Relaxed structures: InGaAsSb

In InGaAsSb, every Ga atom was replaced by B or Al. Each began in the structure of InGaAsSb, and the atoms and the lattice relaxed within its symmetry.

InAlAsSb (R3m), held on the lattice of InGaAsSb, relaxed in PBE (VASP):
{"group": "R3m", "cell": {"a": 4.386, "c": 21.484}, "sites": [["Al", "3a", 0, 0, 0.9952], ["As", "3a", 0, 0, 0.8797], ["In", "3a", 0, 0, 0.5043], ["Sb", "3a", 0, 0, 0.3708]]}
